Relaxed structures: NiCu2

Films of NiCu2 with (0001) faces were cut to different thicknesses. Each has the bulk's composition, and bare surfaces. Indices refer to the conventional cell of the ordered crystal (P-3m1). On the cubic axes of the simpler crystal in which Ni and Cu aren't told apart, (0001) is of the type {111}. The in-plane lattice was held at the bulk's, and all atoms relaxed.

NiCu2 (P-3m1), relaxed in MS-B86bl (VASP):
{"group": "P-3m1", "cell": {"a": 2.498, "c": 6.131}, "sites": [["Cu", "2d", "1/3", "2/3", 0.3301], ["Ni", "1a", 0, 0, 0]]}

The (0001) surface of NiCu2 (P-3m1), 6.1 Å film, relaxed in r2SCAN (our DFT code):
3
Lattice="2.4927 0 0 -1.2464 2.1588 0 0 0 17.0489" pbc="T T F"
Cu 1.246 0.72 6.508
Ni 0 0 8.524
Cu 0 1.439 10.541

The (0001) surface of NiCu2 (P-3m1), 6.1 Å film, relaxed in PBEsol (our DFT code):
3
Lattice="2.4858 0 0 -1.2429 2.1527 0 0 0 17.0489" pbc="T T F"
Cu 1.243 0.718 6.513
Ni 0 0 8.524
Cu 0 1.435 10.536

The (0001) surface of NiCu2 (P-3m1), 6.1 Å film, relaxed in r2SCAN+rVV10 (our DFT code):
3
Lattice="2.4831 0 0 -1.2416 2.1505 0 0 0 17.0489" pbc="T T F"
Cu 1.242 0.717 6.511
Ni 0 0 8.524
Cu 0 1.434 10.538

The (0001) surface of NiCu2 (P-3m1), 6.1 Å film, relaxed in MS-B86bl (VASP):
3
Lattice="2.4977 0 0 -1.2489 2.1631 0 0 0 17.0489" pbc="T T F"
Cu 1.249 0.721 6.503
Ni 0 0 8.524
Cu 0 1.442 10.546

The (0001) surface of NiCu2 (P-3m1), 6.1 Å film, relaxed in LDA (SIESTA):
3
Lattice="2.4565 0 0 -1.2283 2.1274 0 0 0 17.0489" pbc="T T F"
Cu 1.228 0.709 6.535
Ni 0 0 8.524
Cu 0 1.418 10.514

The (0001) surface of NiCu2 (P-3m1), 12.2 Å film, relaxed in r2SCAN (our DFT code):
6
Lattice="2.4927 0 0 -1.2464 2.1588 0 0 0 23.1711" pbc="T T F"
Cu 1.246 0.72 6.505
Ni 0 0 8.516
Cu 0 1.439 10.549
Cu 1.246 0.72 12.622
Ni 0 0 14.655
Cu 0 1.439 16.666

The (0001) surface of NiCu2 (P-3m1), 12.2 Å film, relaxed in PBEsol (our DFT code):
6
Lattice="2.4858 0 0 -1.2429 2.1527 0 0 0 23.1711" pbc="T T F"
Cu 1.243 0.718 6.52
Ni 0 0 8.527
Cu 0 1.435 10.553
Cu 1.243 0.718 12.618
Ni 0 0 14.644
Cu 0 1.435 16.651

The (0001) surface of NiCu2 (P-3m1), 12.2 Å film, relaxed in r2SCAN+rVV10 (our DFT code):
6
Lattice="2.4831 0 0 -1.2416 2.1505 0 0 0 23.1711" pbc="T T F"
Cu 1.242 0.717 6.519
Ni 0 0 8.527
Cu 0 1.434 10.553
Cu 1.242 0.717 12.618
Ni 0 0 14.644
Cu 0 1.434 16.653

The (0001) surface of NiCu2 (P-3m1), 12.2 Å film, relaxed in MS-B86bl (VASP):
6
Lattice="2.4977 0 0 -1.2489 2.1631 0 0 0 23.1711" pbc="T T F"
Cu 1.249 0.721 6.492
Ni 0 0 8.512
Cu 0 1.442 10.548
Cu 1.249 0.721 12.623
Ni 0 0 14.659
Cu 0 1.442 16.679

The (0001) surface of NiCu2 (P-3m1), 12.2 Å film, relaxed in LDA (SIESTA):
6
Lattice="2.4565 0 0 -1.2283 2.1274 0 0 0 23.1711" pbc="T T F"
Cu 1.228 0.709 6.58
Ni 0 0 8.562
Cu 0 1.418 10.564
Cu 1.228 0.709 12.607
Ni 0 0 14.609
Cu 0 1.418 16.591

The (0001) surface of NiCu2 (P-3m1), 18.4 Å film, relaxed in r2SCAN (our DFT code):
9
Lattice="2.4927 0 0 -1.2464 2.1588 0 0 0 29.2933" pbc="T T F"
Cu 1.246 0.72 6.501
Ni 0 0 8.511
Cu 0 1.439 10.541
Cu 1.246 0.72 12.618
Ni 0 0 14.647
Cu 0 1.439 16.676
Cu 1.246 0.72 18.752
Ni 0 0 20.782
Cu 0 1.439 22.793

The (0001) surface of NiCu2 (P-3m1), 18.4 Å film, relaxed in PBEsol (our DFT code):
9
Lattice="2.4858 0 0 -1.2429 2.1527 0 0 0 29.2933" pbc="T T F"
Cu 1.243 0.718 6.525
Ni 0 0 8.531
Cu 0 1.435 10.555
Cu 1.243 0.718 12.624
Ni 0 0 14.647
Cu 0 1.435 16.67
Cu 1.243 0.718 18.738
Ni 0 0 20.762
Cu 0 1.435 22.768

The (0001) surface of NiCu2 (P-3m1), 18.4 Å film, relaxed in r2SCAN+rVV10 (our DFT code):
9
Lattice="2.4831 0 0 -1.2416 2.1505 0 0 0 29.2933" pbc="T T F"
Cu 1.242 0.717 6.526
Ni 0 0 8.533
Cu 0 1.434 10.557
Cu 1.242 0.717 12.624
Ni 0 0 14.647
Cu 0 1.434 16.669
Cu 1.242 0.717 18.736
Ni 0 0 20.76
Cu 0 1.434 22.768

The (0001) surface of NiCu2 (P-3m1), 18.4 Å film, relaxed in MS-B86bl (VASP):
9
Lattice="2.4977 0 0 -1.2489 2.1631 0 0 0 29.2933" pbc="T T F"
Cu 1.249 0.721 6.551
Ni 0 0 8.556
Cu 0 1.442 10.574
Cu 1.249 0.721 12.638
Ni 0 0 14.647
Cu 0 1.442 16.656
Cu 1.249 0.721 18.72
Ni 0 0 20.738
Cu 0 1.442 22.742

The (0001) surface of NiCu2 (P-3m1), 18.4 Å film, relaxed in LDA (SIESTA):
9
Lattice="2.4565 0 0 -1.2283 2.1274 0 0 0 29.2933" pbc="T T F"
Cu 1.228 0.709 6.614
Ni 0 0 8.597
Cu 0 1.418 10.599
Cu 1.228 0.709 12.645
Ni 0 0 14.647
Cu 0 1.418 16.649
Cu 1.228 0.709 18.695
Ni 0 0 20.696
Cu 0 1.418 22.679
